Relaxed structures: AlB3N4

In AlB3N4, every Al atom was replaced by Sc or In. Each began in the structure of AlB3N4, and the atoms and the lattice relaxed within its symmetry.

AlB3N4 (P-6m2), unstable to distortion according to a learned potential, relaxed in PBE+D3(BJ) (VASP):
{"group": "P-6m2", "cell": {"a": 2.706, "c": 13.025}, "sites": [["Al", "1b", 0, 0, 0.5], ["B", "1a", 0, 0, 0], ["B", "2h", "1/3", "2/3", 0.2533], ["N", "1c", "1/3", "2/3", 0], ["N", "1d", "1/3", "2/3", 0.5], ["N", "2i", "2/3", "1/3", 0.2529]]}

ScB3N4 (P-6m2), unstable to distortion according to a learned potential, relaxed in PBE+D3(BJ) (VASP):
{"group": "P-6m2", "cell": {"a": 2.87, "c": 12.248}, "sites": [["B", "1a", 0, 0, 0], ["B", "2h", "1/3", "2/3", 0.2598], ["N", "1c", "1/3", "2/3", 0], ["N", "1d", "1/3", "2/3", 0.5], ["N", "2i", "2/3", "1/3", 0.2602], ["Sc", "1b", 0, 0, 0.5]]}

InB3N4 (P-6m2), unstable to distortion according to a learned potential, relaxed in PBE+D3(BJ) (VASP):
{"group": "P-6m2", "cell": {"a": 2.951, "c": 12.662}, "sites": [["B", "1a", 0, 0, 0], ["B", "2h", "1/3", "2/3", 0.2512], ["In", "1b", 0, 0, 0.5], ["N", "1c", "1/3", "2/3", 0], ["N", "1d", "1/3", "2/3", 0.5], ["N", "2i", "2/3", "1/3", 0.2516]]}

ScB3N4 (P-6m2), held on the lattice of AlB3N4, relaxed in PBE+D3(BJ) (VASP):
{"group": "P-6m2", "cell": {"a": 2.706, "c": 13.024}, "sites": [["B", "1a", 0, 0, 0], ["B", "2h", "1/3", "2/3", 0.2428], ["N", "1c", "1/3", "2/3", 0], ["N", "1d", "1/3", "2/3", 0.5], ["N", "2i", "2/3", "1/3", 0.243], ["Sc", "1b", 0, 0, 0.5]]}
